Relaxed structures: TiNbWRu

One point defect at a time was put into TiNbWRu: Nb-on-Ru antisite; W vacancy; Ru-on-W antisite. The perfect cell has 32 atoms. Its lattice was held, and the atoms relaxed.

TiNbWRu (Pmmm), relaxed in PBEsol:
{"group": "Pmmm", "cell": {"a": 3.128, "b": 4.407, "c": 4.467}, "sites": [["Nb", "1a", 0, 0, 0], ["Ru", "1d", 0.5, 0, 0.5], ["Ti", "1g", 0, 0.5, 0.5], ["W", "1f", 0.5, 0.5, 0]]}

TiNbWRu (Pmmm), relaxed in r2SCAN+SOC:
{"group": "Pmmm", "cell": {"a": 3.147, "b": 4.435, "c": 4.506}, "sites": [["Nb", "1a", 0, 0, 0], ["Ru", "1d", 0.5, 0, 0.5], ["Ti", "1g", 0, 0.5, 0.5], ["W", "1f", 0.5, 0.5, 0]]}

A neutral Nb-on-Ru antisite in TiNbWRu (Pmmm), 32-atom cell, relaxed in r2SCAN:
{"group": "Immm", "cell": {"a": 8.863, "b": 9.014, "c": 12.593}, "sites": [["Nb", "2d", 0, 0.5, 0], ["Nb", "8l", 0, 0.2471, 0.1268], ["Nb", "8l", 0, 0.2513, 0.3755], ["Ru", "2a", 0, 0, 0], ["Ru", "2b", 0, 0.5, 0.5], ["Ru", "2c", 0, 0, 0.5], ["Ru", "4i", 0, 0, 0.2492], ["Ru", "4j", 0, 0.5, 0.2515], ["Ti", "8m", 0.2447, 0, 0.3722], ["Ti", "8m", 0.2484, 0.5, 0.3752], ["W", "8k", 0.25, 0.25, 0.25], ["W", "8n", 0.2478, 0.2516, 0]]}

A neutral Nb-on-Ru antisite in TiNbWRu (Pmmm), 32-atom cell, relaxed in PBEsol:
{"group": "Immm", "cell": {"a": 8.815, "b": 8.934, "c": 12.514}, "sites": [["Nb", "2d", 0, 0.5, 0], ["Nb", "8l", 0, 0.2475, 0.1265], ["Nb", "8l", 0, 0.2511, 0.3755], ["Ru", "2a", 0, 0, 0], ["Ru", "2b", 0, 0.5, 0.5], ["Ru", "2c", 0, 0, 0.5], ["Ru", "4i", 0, 0, 0.2492], ["Ru", "4j", 0, 0.5, 0.2515], ["Ti", "8m", 0.2454, 0, 0.3727], ["Ti", "8m", 0.2485, 0.5, 0.3752], ["W", "8k", 0.25, 0.25, 0.25], ["W", "8n", 0.2487, 0.251, 0]]}

A neutral W vacancy in TiNbWRu (Pmmm), 32-atom cell, relaxed in r2SCAN:
{"group": "Immm", "cell": {"a": 8.863, "b": 9.014, "c": 12.593}, "sites": [["Nb", "8m", 0.2448, 0, 0.1217], ["Nb", "8m", 0.2476, 0.5, 0.1264], ["Ru", "8k", 0.25, 0.25, 0.25], ["Ru", "8n", 0.2495, 0.2503, 0.5], ["Ti", "8l", 0, 0.2443, 0.1215], ["Ti", "8l", 0, 0.2503, 0.3734], ["W", "2b", 0, 0.5, 0.5], ["W", "2c", 0, 0, 0.5], ["W", "2d", 0, 0.5, 0], ["W", "4i", 0, 0, 0.2514], ["W", "4j", 0, 0.5, 0.2511]]}

A neutral W vacancy in TiNbWRu (Pmmm), 32-atom cell, relaxed in PBEsol:
{"group": "Immm", "cell": {"a": 8.815, "b": 8.934, "c": 12.514}, "sites": [["Nb", "8m", 0.2447, 0, 0.1216], ["Nb", "8m", 0.2478, 0.5, 0.1264], ["Ru", "8k", 0.25, 0.25, 0.25], ["Ru", "8n", 0.2492, 0.2499, 0.5], ["Ti", "8l", 0, 0.2445, 0.1214], ["Ti", "8l", 0, 0.2506, 0.3735], ["W", "2b", 0, 0.5, 0.5], ["W", "2c", 0, 0, 0.5], ["W", "2d", 0, 0.5, 0], ["W", "4i", 0, 0, 0.2513], ["W", "4j", 0, 0.5, 0.2509]]}

A neutral Ru-on-W antisite in TiNbWRu (Pmmm), 32-atom cell, relaxed in r2SCAN:
{"group": "Immm", "cell": {"a": 8.863, "b": 9.014, "c": 12.593}, "sites": [["Nb", "8m", 0.2487, 0.5, 0.1254], ["Nb", "8m", 0.2498, 0, 0.1248], ["Ru", "2a", 0, 0, 0], ["Ru", "8k", 0.25, 0.25, 0.25], ["Ru", "8n", 0.2489, 0.2487, 0], ["Ti", "8l", 0, 0.2472, 0.124], ["Ti", "8l", 0, 0.2493, 0.3743], ["W", "2b", 0, 0.5, 0.5], ["W", "2c", 0, 0, 0.5], ["W", "2d", 0, 0.5, 0], ["W", "4i", 0, 0, 0.2501], ["W", "4j", 0, 0.5, 0.25]]}

A neutral Ru-on-W antisite in TiNbWRu (Pmmm), 32-atom cell, relaxed in PBEsol:
{"group": "Immm", "cell": {"a": 8.815, "b": 8.934, "c": 12.514}, "sites": [["Nb", "8m", 0.2489, 0.5, 0.1255], ["Nb", "8m", 0.2497, 0, 0.1248], ["Ru", "2a", 0, 0, 0], ["Ru", "8k", 0.25, 0.25, 0.25], ["Ru", "8n", 0.2489, 0.2489, 0], ["Ti", "8l", 0, 0.2474, 0.124], ["Ti", "8l", 0, 0.2496, 0.3743], ["W", "2b", 0, 0.5, 0.5], ["W", "2c", 0, 0, 0.5], ["W", "2d", 0, 0.5, 0], ["W", "4i", 0, 0, 0.2499], ["W", "4j", 0, 0.5, 0.2499]]}

A neutral Ru-on-W antisite in TiNbWRu (Pmmm), 32-atom cell, relaxed in r2SCAN+SOC:
{"group": "Immm", "cell": {"a": 8.87, "b": 9.012, "c": 12.586}, "sites": [["Nb", "8m", 0.2487, 0.5, 0.1254], ["Nb", "8m", 0.2497, 0, 0.1248], ["Ru", "2a", 0, 0, 0], ["Ru", "8k", 0.25, 0.25, 0.25], ["Ru", "8n", 0.2489, 0.2488, 0], ["Ti", "8l", 0, 0.2472, 0.124], ["Ti", "8l", 0, 0.2494, 0.3743], ["W", "2b", 0, 0.5, 0.5], ["W", "2c", 0, 0, 0.5], ["W", "2d", 0, 0.5, 0], ["W", "4i", 0, 0, 0.2502], ["W", "4j", 0, 0.5, 0.25]]}
